Relaxed structures: Si2N2O

Hydrostatic pressure was applied to Si2N2O. The atoms and the lattice relaxed at each pressure.

Si2N2O (Cmc21), at 5 GPa, relaxed in PBEsol (VASP):
{"group": "Cmc2_1", "cell": {"a": 8.824, "b": 5.416, "c": 4.804}, "sites": [["N", "8b", 0.21, 0.1269, 0.8787], ["O", "4a", 0, 0.2351, 0.2936], ["Si", "8b", 0.1744, 0.1556, 0.2282]]}

Si2N2O (Cmc21), at 10 GPa, relaxed in PBEsol (VASP):
{"group": "Cmc2_1", "cell": {"a": 8.699, "b": 5.29, "c": 4.741}, "sites": [["N", "8b", 0.2006, 0.1307, 0.8734], ["O", "4a", 0, 0.2612, 0.305], ["Si", "8b", 0.1716, 0.1614, 0.2278]]}

Si2N2O (Cmc21), at 20 GPa, relaxed in PBEsol (VASP):
{"group": "Cmc2_1", "cell": {"a": 8.48, "b": 5.056, "c": 4.633}, "sites": [["N", "8b", 0.1861, 0.1379, 0.8655], ["O", "4a", 0, 0.3018, 0.3202], ["Si", "8b", 0.1671, 0.1718, 0.228]]}
